Relaxed structures: TaN

In TaN, one Ta atom in 18 was replaced by Zr, Sb or Hf. All runs used one cell of 36 atoms, in which the atoms and the lattice relaxed.

Zr substituting for Ta in TaN (P-6m2), 1 in 18, relaxed in PBEsol (VASP):
{"group": "R3m", "cell": {"a": 8.805, "c": 17.249}, "sites": [["N", "9b", 0.2201, 0.4402, 0.3873], ["N", "9b", 0.2201, 0.4402, 0.5572], ["N", "9b", 0.2217, 0.1109, 0.3887], ["N", "9b", 0.2219, 0.1109, 0.2222], ["N", "9b", 0.2222, 0.4443, 0.7223], ["N", "9b", 0.2222, 0.4444, 0.2224], ["Ta", "3a", 0, 0, 0.1388], ["Ta", "3a", 0, 0, 0.3054], ["Ta", "3a", 0, 0, 0.4723], ["Ta", "3a", 0, 0, 0.6389], ["Ta", "3a", 0, 0, 0.9724], ["Ta", "18c", 0.0004, 0.3334, 0.3056], ["Ta", "18c", 0.0013, 0.3336, 0.1389], ["Zr", "3a", 0, 0, 0.8056]]}

Sb substituting for Ta in TaN (P-6m2), 1 in 18, relaxed in PBEsol (VASP):
{"group": "R3m", "cell": {"a": 8.799, "c": 17.378}, "sites": [["N", "9b", 0.2163, 0.4325, 0.3823], ["N", "9b", 0.2163, 0.4326, 0.5623], ["N", "9b", 0.2216, 0.4433, 0.2212], ["N", "9b", 0.2217, 0.1109, 0.2214], ["N", "9b", 0.222, 0.4439, 0.7231], ["N", "9b", 0.2221, 0.111, 0.3898], ["Sb", "3a", 0, 0, 0.8056], ["Ta", "3a", 0, 0, 0.139], ["Ta", "3a", 0, 0, 0.3054], ["Ta", "3a", 0, 0, 0.4722], ["Ta", "3a", 0, 0, 0.6376], ["Ta", "3a", 0, 0, 0.9736], ["Ta", "18c", 0.0004, 0.3334, 0.4722], ["Ta", "18c", 0.0006, 0.3326, 0.3055]]}

Hf substituting for Ta in TaN (P-6m2), 1 in 18, relaxed in PBEsol (VASP):
{"group": "R3m", "cell": {"a": 8.798, "c": 17.242}, "sites": [["Hf", "3a", 0, 0, 0.8056], ["N", "9b", 0.221, 0.4421, 0.3877], ["N", "9b", 0.2211, 0.4421, 0.5568], ["N", "9b", 0.2218, 0.1109, 0.3887], ["N", "9b", 0.222, 0.111, 0.2222], ["N", "9b", 0.2222, 0.4443, 0.7223], ["N", "9b", 0.2222, 0.1111, 0.5557], ["Ta", "3a", 0, 0, 0.1389], ["Ta", "3a", 0, 0, 0.3054], ["Ta", "3a", 0, 0, 0.4722], ["Ta", "3a", 0, 0, 0.6389], ["Ta", "3a", 0, 0, 0.9724], ["Ta", "18c", 0.0004, 0.3335, 0.3056], ["Ta", "18c", 0.0009, 0.3334, 0.1389]]}
